Relaxed structures: Sc4ZrRh

Films of Sc4ZrRh with (110) faces were cut to different thicknesses. Each has the bulk's composition, and bare surfaces. Indices refer to the conventional cell of the ordered crystal (C2/m). The in-plane lattice was held at the bulk's, and all atoms relaxed.

Sc4ZrRh (C2/m), relaxed in PBEsol (VASP):
{"group": "C2/m", "cell": {"a": 10.84, "b": 3.314, "c": 7.429, "beta": 110.73}, "sites": [["Rh", "2c", 0, 0, 0.5], ["Sc", "4i", 0.1352, 0.5, 0.3632], ["Sc", "4i", 0.1688, 0.5, 0.8055], ["Zr", "2a", 0, 0, 0]]}

The (110) surface of Sc4ZrRh (C2/m), 6.3 Å film, relaxed in r2SCAN (VASP):
12
Lattice="7.5601 -0.0099 0 -1.9591 5.4157 0 0 0 18.4479" pbc="T T F"
Sc 3.495 4.887 6.443
Sc 0.094 4.408 6.771
Rh 3.725 0.73 7.785
Zr 0.006 0.979 7.912
Sc 5.388 3.189 8.603
Sc 2.225 2.93 8.661
Sc 5.331 0.195 9.787
Sc 0.209 5.352 9.845
Zr -0.011 2.156 10.535
Rh 3.831 2.395 10.663
Sc 5.502 4.133 11.677
Sc 2.102 3.654 12.005

The (110) surface of Sc4ZrRh (C2/m), 6.3 Å film, relaxed in PBEsol (VASP):
12
Lattice="7.4289 -0.0001 0 -1.9182 5.3331 0 0 0 18.4479" pbc="T T F"
Sc 3.447 4.775 6.472
Sc 0.092 4.345 6.769
Rh 3.667 0.733 7.79
Zr 0.006 0.976 7.908
Sc 5.31 3.158 8.625
Sc 2.174 2.895 8.67
Sc 5.255 0.194 9.777
Sc 0.201 5.263 9.823
Zr -0.006 2.113 10.54
Rh 3.762 2.356 10.658
Sc 5.419 4.077 11.679
Sc 2.064 3.646 11.976

The (110) surface of Sc4ZrRh (C2/m), 9.4 Å film, relaxed in r2SCAN (VASP):
18
Lattice="7.5601 -0.0099 0 -1.9591 5.4157 0 0 0 21.5978" pbc="T T F"
Sc 3.46 4.787 6.486
Sc 0.081 4.456 6.73
Rh 3.704 0.848 7.662
Zr 0.037 1.016 7.879
Sc 5.387 3.216 8.626
Sc 2.25 2.881 8.725
Sc 5.314 0.246 9.633
Sc 0.174 5.296 9.771
Zr -0.003 2.09 10.799
Rh 3.777 2.085 10.799
Sc 5.421 4.29 11.827
Sc 2.241 3.924 11.965
Sc 5.305 1.289 12.873
Sc 2.167 0.954 12.972
Zr -0.042 3.165 13.719
Rh 3.85 3.323 13.936
Sc 5.515 5.131 14.868
Sc 2.135 4.799 15.112

The (110) surface of Sc4ZrRh (C2/m), 9.4 Å film, relaxed in PBEsol (VASP):
18
Lattice="7.4289 -0.0001 0 -1.9182 5.3331 0 0 0 21.5978" pbc="T T F"
Sc 3.422 4.757 6.531
Sc 0.082 4.355 6.758
Rh 3.61 0.83 7.715
Zr 0.056 1.005 7.911
Sc 5.303 3.155 8.641
Sc 2.198 2.875 8.748
Sc 5.245 0.235 9.651
Sc 0.166 5.222 9.789
Zr 0 2.059 10.799
Rh 3.714 2.059 10.799
Sc 5.345 4.23 11.809
Sc 2.184 3.884 11.947
Sc 5.231 1.244 12.849
Sc 2.126 0.964 12.957
Zr -0.056 3.113 13.687
Rh 3.819 3.288 13.882
Sc 5.429 5.096 14.84
Sc 2.089 4.695 15.067

The (110) surface of Sc4ZrRh (C2/m), 12.6 Å film, relaxed in r2SCAN (VASP):
24
Lattice="7.5601 -0.0099 0 -1.9591 5.4157 0 0 0 24.7477" pbc="T T F"
Sc 3.467 4.853 6.423
Sc 0.086 4.448 6.686
Rh 3.695 0.832 7.646
Zr 0.032 1.004 7.846
Sc 5.399 3.203 8.597
Sc 2.251 2.914 8.671
Sc 5.326 0.247 9.634
Sc 0.171 5.311 9.732
Zr 0.029 2.083 10.697
Rh 3.77 2.148 10.746
Sc 5.402 4.271 11.789
Sc 2.229 3.893 11.976
Sc 5.325 1.322 12.771
Sc 2.151 0.945 12.958
Rh 3.783 3.067 14.002
Zr -0.036 3.142 14.051
Sc 5.424 5.32 15.016
Sc 2.227 4.968 15.114
Sc 5.302 2.302 16.076
Sc 2.154 2.013 16.151
Zr -0.039 4.221 16.902
Rh 3.858 4.384 17.101
Sc -0.093 0.778 18.062
Sc 4.087 0.363 18.325

The (110) surface of Sc4ZrRh (C2/m), 12.6 Å film, relaxed in PBEsol (VASP):
24
Lattice="7.4289 -0.0001 0 -1.9182 5.3331 0 0 0 24.7477" pbc="T T F"
Sc 3.429 4.779 6.505
Sc 0.087 4.371 6.747
Rh 3.628 0.821 7.725
Zr 0.041 0.996 7.914
Sc 5.311 3.144 8.646
Sc 2.197 2.887 8.718
Sc 5.262 0.224 9.677
Sc 0.159 5.222 9.776
Zr 0.027 2.063 10.739
Rh 3.708 2.114 10.765
Sc 5.323 4.203 11.809
Sc 2.185 3.859 11.977
Sc 5.244 1.289 12.771
Sc 2.106 0.945 12.939
Rh 3.721 3.034 13.983
Zr -0.027 3.085 14.008
Sc 5.352 5.259 14.971
Sc 2.167 4.924 15.071
Sc 5.232 2.261 16.03
Sc 2.118 2.004 16.102
Zr -0.041 4.152 16.834
Rh 3.801 4.327 17.022
Sc -0.087 0.777 18.001
Sc 3.999 0.369 18.243
